Relaxed structures: Bi2O3

In Bi2O3, every Bi atom was replaced by Sc, In or La. Each began in the structure of Bi2O3, and the atoms and the lattice relaxed within its symmetry.

Sc2O3 (P-421c), relaxed in r2SCAN:
{"group": "P-42_1c", "cell": {"a": 7.192, "c": 5.521}, "sites": [["O", "4d", 0, 0.5, 0.4173], ["O", "8e", 0.1683, 0.1839, 0.3303], ["Sc", "8e", 0.064, 0.291, 0.6459]]}

In2O3 (P-421c), relaxed in r2SCAN:
{"group": "P-42_1c", "cell": {"a": 7.328, "c": 5.708}, "sites": [["In", "8e", 0.0677, 0.2886, 0.6544], ["O", "4d", 0, 0.5, 0.4144], ["O", "8e", 0.158, 0.1806, 0.3247]]}

La2O3 (P42/mcm), relaxed in r2SCAN:
{"group": "P4_2/mcm", "cell": {"a": 5.659, "c": 5.905}, "sites": [["La", "4j", 0.2762, 0.2762, 0.5], ["O", "2d", 0.5, 0.5, 0.25], ["O", "4e", 0, 0.5, 0.25]]}

La2O3 (P42/mcm), relaxed in PBEsol:
{"group": "P4_2/mcm", "cell": {"a": 5.604, "c": 5.843}, "sites": [["La", "4j", 0.2753, 0.2753, 0.5], ["O", "2d", 0.5, 0.5, 0.25], ["O", "4e", 0, 0.5, 0.25]]}
